Relaxed structures: LaCo2P2

The amount of Cl in LaCo2P2 was varied, by putting it in place of one P atom in cells of 25 and 10 atoms. In each cell the atoms and the lattice relaxed.

LaCo2P2 (I4/mmm), relaxed in PBEsol (Quantum ESPRESSO):
{"group": "I4/mmm", "cell": {"a": 3.671, "c": 11.4}, "sites": [["Co", "4d", 0, 0.5, 0.25], ["La", "2a", 0, 0, 0], ["P", "4e", 0, 0, 0.3542]]}

LaCo2P2 (I4/mmm), relaxed in SCAN (VASP):
{"group": "I4/mmm", "cell": {"a": 3.673, "c": 11.617}, "sites": [["Co", "4d", 0, 0.5, 0.25], ["La", "2a", 0, 0, 0], ["P", "4e", 0, 0, 0.3525]]}

LaCo2P2 (I4/mmm), relaxed in AM05 (SIESTA):
{"group": "I4/mmm", "cell": {"a": 3.72, "c": 11.131}, "sites": [["Co", "4d", 0, 0.5, 0.25], ["La", "2a", 0, 0, 0], ["P", "4e", 0, 0, 0.3552]]}

Cl substituting for P in LaCo2P2 (I4/mmm), 10% Cl, relaxed in PBEsol (Quantum ESPRESSO):
{"group": "I4", "cell": {"a": 8.252, "c": 11.305}, "sites": [["Cl", "2a", 0, 0, 0.8236], ["Co", "4b", 0, 0.5, 0.449], ["Co", "8c", 0.0983, 0.2012, 0.4481], ["Co", "8c", 0.1024, 0.2046, 0.9581], ["La", "2a", 0, 0, 0.2028], ["La", "8c", 0.1008, 0.6988, 0.6979], ["P", "2a", 0, 0, 0.5522], ["P", "8c", 0.1008, 0.6976, 0.0557], ["P", "8c", 0.1039, 0.6988, 0.3459]]}

Cl substituting for P in LaCo2P2 (I4/mmm), 10% Cl, relaxed in AM05 (SIESTA):
{"group": "I4", "cell": {"a": 8.345, "c": 11.079}, "sites": [["Cl", "2a", 0, 0, 0.8312], ["Co", "4b", 0, 0.5, 0.4488], ["Co", "8c", 0.0988, 0.2016, 0.4479], ["Co", "8c", 0.1019, 0.2038, 0.9572], ["La", "2a", 0, 0, 0.2024], ["La", "8c", 0.1008, 0.6987, 0.6974], ["P", "2a", 0, 0, 0.5528], ["P", "8c", 0.101, 0.6973, 0.0566], ["P", "8c", 0.1032, 0.699, 0.3448]]}

Cl substituting for P in LaCo2P2 (I4/mmm), 25% Cl, relaxed in PBEsol (Quantum ESPRESSO):
10
Lattice="3.6989 3.6989 0 3.7116 -3.7116 0 -1.8494 -1.8494 -5.6303" pbc="T T T"
La 1.856 -1.856 -5.568
La 1.849 1.849 -5.609
P 0 0 -3.992
P 3.705 -0.006 -4.015
Co 1.852 -3.686 -2.872
Co 0.025 -1.859 -2.872
Co 3.686 -1.852 -2.872
Co 1.859 -0.025 -2.872
P 1.856 -1.856 -1.673
Cl 1.849 1.849 -1.438

Cl substituting for P in LaCo2P2 (I4/mmm), 25% Cl, relaxed in SCAN (VASP):
10
Lattice="3.7241 3.7241 0 3.7358 -3.7358 0 -1.862 -1.862 -5.7725" pbc="T T T"
La 1.868 -1.868 -5.665
La 1.862 1.862 -5.706
P 0 0 -4.058
P 3.73 -0.006 -4.097
Co 1.863 -3.682 -2.987
Co 0.054 -1.872 -2.987
Co 3.682 -1.863 -2.987
Co 1.872 -0.054 -2.987
P 1.868 -1.868 -1.759
Cl 1.862 1.862 -1.402

Cl substituting for P in LaCo2P2 (I4/mmm), 25% Cl, relaxed in AM05 (SIESTA):
10
Lattice="3.7303 3.7303 0 3.7398 -3.7398 0 -1.8651 -1.8651 -5.566" pbc="T T T"
La 1.87 -1.87 -5.492
La 1.865 1.865 -5.543
P 0 0 -3.96
P 3.735 -0.005 -3.975
Co 1.867 -3.718 -2.829
Co 0.022 -1.873 -2.829
Co 3.718 -1.867 -2.829
Co 1.873 -0.022 -2.829
P 1.87 -1.87 -1.643
Cl 1.865 1.865 -1.465
